Relaxed structures: NbCo2

Films of NbCo2 with (10-10) faces were cut to different thicknesses. Each has the bulk's composition, and bare surfaces. The in-plane lattice was held at the bulk's, and all atoms relaxed.

The (10-10) surface of NbCo2 (P63/mmc), 4.1 Å film, spin-polarized, relaxed in PBEsol:
12
Lattice="4.7119 0 0 0 7.6506 0 0 0 15.7472" pbc="T T F"
Co 2.356 1.913 6.492
Nb 0 0.421 6.686
Nb 0 3.404 6.686
Co 1.149 5.738 7.31
Co 3.563 5.738 7.31
Co 2.356 0 7.874
Co 2.356 3.825 7.874
Co 1.149 1.913 8.438
Co 3.563 1.913 8.438
Nb 0 4.247 9.061
Nb 0 7.229 9.061
Co 2.356 5.738 9.255

The (10-10) surface of NbCo2 (P63/mmc), 4.1 Å film, spin-polarized, relaxed in r2SCAN (doubtful):
12
Lattice="4.7919 0 0 0 7.9023 0 0 0 15.7472" pbc="T T F"
Co 2.396 1.976 6.32
Nb 0 0.333 6.706
Nb 0 3.618 6.706
Co 1.189 5.927 7.479
Co 3.603 5.927 7.479
Co 2.396 0 7.874
Co 2.396 3.951 7.874
Co 1.189 1.976 8.269
Co 3.603 1.976 8.269
Nb 0 4.285 9.041
Nb 0 7.569 9.041
Co 2.396 5.927 9.427

The (10-10) surface of NbCo2 (P63/mmc), 8.2 Å film, spin-polarized, relaxed in PBEsol:
24
Lattice="4.7119 0 0 0 7.6506 0 0 0 19.8279" pbc="T T F"
Co 2.356 1.913 6.484
Nb 0 0.489 6.706
Nb 0 3.336 6.706
Co 1.114 5.738 7.328
Co 3.598 5.738 7.328
Co 2.356 3.843 7.8
Co 2.356 7.633 7.8
Co 1.178 1.913 8.501
Co 3.533 1.913 8.501
Nb 0 4.309 9.292
Co 2.356 5.738 9.279
Nb 0 7.166 9.292
Nb 2.356 0.484 10.536
Co 0 1.913 10.548
Nb 2.356 3.341 10.536
Co 1.178 5.738 11.326
Co 3.534 5.738 11.326
Co 0 0.018 12.028
Co 0 3.807 12.028
Co 1.242 1.913 12.5
Co 3.47 1.913 12.5
Nb 2.356 4.315 13.122
Nb 2.356 7.161 13.122
Co 0 5.738 13.344

The (10-10) surface of NbCo2 (P63/mmc), 8.2 Å film, spin-polarized, relaxed in r2SCAN (doubtful):
24
Lattice="4.7919 0 0 0 7.9023 0 0 0 19.8279" pbc="T T F"
Co 2.396 1.976 6.494
Nb 0 0.437 6.638
Nb 0 3.514 6.638
Co 1.198 5.927 7.091
Co 3.594 5.927 7.091
Co 2.396 0.004 7.689
Co 2.396 3.947 7.689
Co 1.155 1.976 8.539
Co 3.637 1.976 8.539
Nb 0 4.459 9.245
Co 2.396 5.927 9.217
Nb 0 7.394 9.245
Nb 2.396 0.508 10.583
Co 0 1.976 10.611
Nb 2.396 3.443 10.583
Co 1.241 5.927 11.289
Co 3.55 5.927 11.289
Co 0 3.955 12.139
Co 0 7.898 12.139
Co 1.198 1.976 12.737
Co 3.594 1.976 12.737
Nb 2.396 4.388 13.19
Nb 2.396 7.465 13.19
Co 0 5.927 13.334

The (10-10) surface of NbCo2 (P63/mmc), 12.2 Å film, spin-polarized, relaxed in PBEsol:
36
Lattice="4.7119 0 0 0 7.6506 0 0 0 23.9086" pbc="T T F"
Co 2.356 1.913 6.496
Nb 0 0.499 6.714
Nb 0 3.326 6.714
Co 1.119 5.738 7.302
Co 3.593 5.738 7.302
Co 2.356 3.842 7.809
Co 2.356 7.633 7.809
Co 1.184 1.913 8.523
Co 3.528 1.913 8.523
Nb 0 4.313 9.289
Co 2.356 5.738 9.258
Nb 0 7.162 9.289
Nb 2.356 0.492 10.59
Co 0 1.913 10.561
Nb 2.356 3.333 10.59
Co 1.194 5.738 11.298
Co 3.517 5.738 11.298
Co 0 0 11.954
Co 0 3.825 11.954
Co 1.194 1.913 12.61
Co 3.517 1.913 12.61
Nb 2.356 4.317 13.319
Co 0 5.738 13.347
Nb 2.356 7.159 13.319
Nb 0 0.488 14.62
Nb 0 3.337 14.62
Co 2.356 1.913 14.651
Co 1.184 5.738 15.385
Co 3.528 5.738 15.385
Co 2.356 0.017 16.1
Co 2.356 3.808 16.1
Co 1.119 1.913 16.607
Co 3.593 1.913 16.607
Nb 0 4.324 17.195
Nb 0 7.152 17.195
Co 2.356 5.738 17.413

The (10-10) surface of NbCo2 (P63/mmc), 12.2 Å film, spin-polarized, relaxed in r2SCAN (doubtful):
36
Lattice="4.7919 0 0 0 7.9023 0 0 0 23.9086" pbc="T T F"
Co 2.396 1.976 6.454
Nb 0 0.443 6.597
Nb 0 3.508 6.597
Co 1.198 5.927 7.056
Co 3.594 5.927 7.056
Co 2.396 0.004 7.655
Co 2.396 3.947 7.655
Co 1.169 1.976 8.524
Co 3.623 1.976 8.524
Nb 0 4.434 9.188
Co 2.396 5.927 9.197
Nb 0 7.419 9.188
Nb 2.396 0.49 10.555
Co 0 1.976 10.593
Nb 2.396 3.462 10.555
Co 1.228 5.927 11.243
Co 3.564 5.927 11.243
Co 0 0 11.954
Co 0 3.951 11.954
Co 1.228 1.976 12.666
Co 3.564 1.976 12.666
Co 0 5.927 13.315
Nb 2.396 4.441 13.354
Nb 2.396 7.413 13.354
Nb 0 0.483 14.721
Co 2.396 1.976 14.712
Nb 0 3.468 14.721
Co 1.169 5.927 15.385
Co 3.623 5.927 15.385
Co 2.396 3.955 16.253
Co 2.396 7.899 16.253
Co 1.198 1.976 16.853
Co 3.594 1.976 16.853
Nb 0 4.394 17.312
Nb 0 7.459 17.312
Co 2.396 5.927 17.454
